Computed properties of CsBaI3 (Pm-3m)

CsBaI3 was modelled from CsPbI3 (Pm-3m) by replacing Pb by Ba.

How was it computed?
The geometry is from PBE (VASP, 500 eV cutoff) under symmetry constraints. Single-point runs followed with the hybrid HSE06@PBE (GPAW). Values from the machine-learned potential PET-OMat-S and TPSS (VASP) follow a separate relaxation.

Computing times, on virtual CPUs of a shared server
Method | k-points | One run
PBE (VASP) | 4×4×4 | not given
TPSS (VASP) | 4×4×4 | not given
HSE06@PBE (GPAW) | 2×2×2 | 22 s on 2 CPUs
PET-OMat-S | n/a | under 1 s on 1 CPU
One run is the wall time to compute the 5-atom cell from scratch, at fixed geometry with those k-points, plus any analysis of its bands, orbitals and charges, which differs between methods.

A machine-learned potential finds that this structure, once disturbed, distorts and gains at least 55 meV per atom. Spin-orbit coupling is left out of the properties listed below, though the crystal holds I. The formation energy's elemental references include the I2 molecule.

What does the calculation predict?
Property | Method and value
Band gap (eV) | PBE gives 3.50, HSE06@PBE gives 4.37, TPSS gives 3.95
Formation energy (eV/atom) | PBE gives −1.767, PET-OMat-S gives −1.771, TPSS gives −1.804
Volume per atom (Å³) | PBE gives 62.53, PET-OMat-S gives 62.64, TPSS gives 63.34
Bulk modulus (GPa) | PBE gives 11, PET-OMat-S gives 11
Harmonic-mean electron mass (m_e) | PBE gives 0.386, TPSS gives 0.400
Long-wavelength refractive index | PBE gives 1.71

In PBE the gap is indirect; the valence edge is mainly I p; the conduction edge is mainly I s and Cs s. Local-orbital AM05 in the program SIESTA disagrees on the volume per atom, giving 57.29 Å³.

What is known of its stability?
At 0 K, PBE finds it unstable, with imaginary vibration at the zone centre (down to 26i cm⁻¹).

Where are the atoms?
Cubic, Pm-3m (No. 221), with a = 6.787 Å
I 3d (0, 0, 1/2)
Cs 1b (1/2, 1/2, 1/2)
Ba 1a (0, 0, 0)

Ba has 6 I at 3.39 Å.